Relaxed structures: TaNbP4

One point defect at a time was put into TaNbP4: Nb vacancy; Nb-on-Ta antisite. The perfect cell has 36 atoms. Its lattice was held, and the atoms relaxed.

A neutral Nb vacancy in TaNbP4 (Cm), 36-atom cell, relaxed in PBE (VASP):
35
Lattice="-0.7669 4.929 -6.594 -0.7669 -4.929 -6.594 -8.8913 0 -0.0066" pbc="T T T"
P -7.085 0 -12.617
P -8.934 -1.262 -10.164
P -8.934 1.262 -10.164
P -4.479 0 -10.083
P -6.748 -1.579 -9.706
P -2.317 0 -9.663
P -6.748 1.579 -9.706
Ta -5.938 -3.252 -7.944
Ta -1.435 -1.603 -7.945
Ta -5.879 0 -7.882
Ta -1.435 1.603 -7.945
Ta -5.938 3.252 -7.944
P -8.459 -3.264 -7.344
P -8.459 3.264 -7.344
P -3.933 -1.656 -7.204
P -8.4 0 -7.206
P -3.933 1.656 -7.204
P -1.984 -3.278 -5.938
P -6.441 -1.646 -5.906
P -1.986 0 -5.936
P -6.441 1.646 -5.906
P -1.984 3.278 -5.938
Nb -4.508 -3.285 -5.271
Nb -8.973 -1.697 -5.266
Nb -8.973 1.697 -5.266
Nb -4.508 3.285 -5.271
Nb -4.516 0 -5.245
P -3.685 -1.654 -3.453
P -8.17 0 -3.469
P -3.685 1.654 -3.453
P -1.509 -1.641 -3.095
P -5.994 0 -3.124
P -1.509 1.641 -3.095
Ta -0.675 0 -1.251
P -3.318 0 -0.681

A neutral Nb-on-Ta antisite in TaNbP4 (Cm), 36-atom cell, relaxed in PBE (VASP):
36
Lattice="-0.7669 4.929 -6.594 -0.7669 -4.929 -6.594 -8.8913 0 -0.0066" pbc="T T T"
P -7.209 0 -12.53
Nb -9.743 0 -11.876
P -8.908 -1.643 -10.065
P -4.467 0 -10.062
P -8.908 1.643 -10.065
P -6.726 -1.647 -9.726
P -2.284 0 -9.722
P -6.726 1.647 -9.726
Ta -5.897 -3.285 -7.917
Ta -1.451 -1.643 -7.916
Nb -5.895 0 -7.916
Ta -1.451 1.643 -7.916
Ta -5.897 3.285 -7.917
P -8.428 -3.286 -7.262
P -3.982 -1.641 -7.258
P -8.43 0 -7.262
P -3.982 1.641 -7.258
P -8.428 3.286 -7.262
P -1.997 -3.286 -5.933
P -6.441 -1.64 -5.935
P -1.995 0 -5.933
P -6.441 1.64 -5.935
P -1.997 3.286 -5.933
Nb -4.53 -3.287 -5.28
Nb -8.976 -1.643 -5.283
Nb -4.529 0 -5.277
Nb -8.976 1.643 -5.283
Nb -4.53 3.287 -5.28
P -3.697 -1.644 -3.466
P -8.143 0 -3.47
P -3.697 1.644 -3.466
P -1.515 -1.643 -3.129
P -5.961 0 -3.131
P -1.515 1.643 -3.129
Ta -0.684 0 -1.321
P -3.216 0 -0.665
